Relaxed structures: BiSbTe2O7

The Sb and Bi atoms of BiSbTe2O7 were arranged in different patterns on the sites that they share. All patterns used one cell of 22 atoms with 4 of these sites, and the atoms and the lattice relaxed.

BiSbTe2O7 (C2/c), unstable to distortion according to a learned potential, relaxed in PBEsol (VASP):
{"group": "C2/c", "cell": {"a": 13.058, "b": 7.562, "c": 8.067, "beta": 119.55}, "sites": [["Bi", "4e", 0, 0.4852, 0.25], ["O", "4c", 0.25, 0.25, 0], ["O", "8f", 0.1106, 0.0554, 0.1017], ["O", "8f", 0.1128, 0.2457, 0.3703], ["O", "8f", 0.1166, 0.4484, 0.1033], ["Sb", "4e", 0, 0.0308, 0.25], ["Te", "8f", 0.2183, 0.2478, 0.2184]]}

BiSbTe2O7 (C2/c), unstable to distortion according to a learned potential, relaxed in r2SCAN (VASP):
{"group": "C2/c", "cell": {"a": 13.15, "b": 7.696, "c": 8.109, "beta": 117.94}, "sites": [["Bi", "4e", 0, 0.4814, 0.25], ["O", "4c", 0.25, 0.25, 0], ["O", "8f", 0.1087, 0.2475, 0.3695], ["O", "8f", 0.1089, 0.064, 0.1008], ["O", "8f", 0.1145, 0.4425, 0.1001], ["Sb", "4e", 0, 0.0397, 0.25], ["Te", "8f", 0.2132, 0.2494, 0.21]]}

BiSbTe2O7 (C2/m), unstable to distortion according to a learned potential, relaxed in PBEsol (VASP):
{"group": "C2/m", "cell": {"a": 12.999, "b": 7.614, "c": 8.082, "beta": 119.69}, "sites": [["Bi", "4g", 0, 0.267, 0], ["O", "4i", 0.1104, 0, 0.6184], ["O", "4i", 0.1179, 0.5, 0.1231], ["O", "4i", 0.209, 0, 0.2008], ["O", "8j", 0.1089, 0.1964, 0.3543], ["O", "8j", 0.1188, 0.3064, 0.8494], ["Sb", "4h", 0, 0.2187, 0.5], ["Te", "4i", 0.215, 0, 0.449], ["Te", "4i", 0.2216, 0.5, 0.983]]}

BiSbTe2O7 (C2/m), unstable to distortion according to a learned potential, relaxed in r2SCAN (VASP):
{"group": "C2/m", "cell": {"a": 13.129, "b": 7.741, "c": 8.178, "beta": 118.09}, "sites": [["Bi", "4g", 0, 0.2705, 0], ["O", "4i", 0.1043, 0, 0.624], ["O", "4i", 0.1132, 0.5, 0.1233], ["O", "4i", 0.2101, 0, 0.1951], ["O", "8j", 0.106, 0.1865, 0.3498], ["O", "8j", 0.1188, 0.3128, 0.8557], ["Sb", "4h", 0, 0.2075, 0.5], ["Te", "4i", 0.2112, 0, 0.4293], ["Te", "4i", 0.216, 0.5, 0.9851]]}
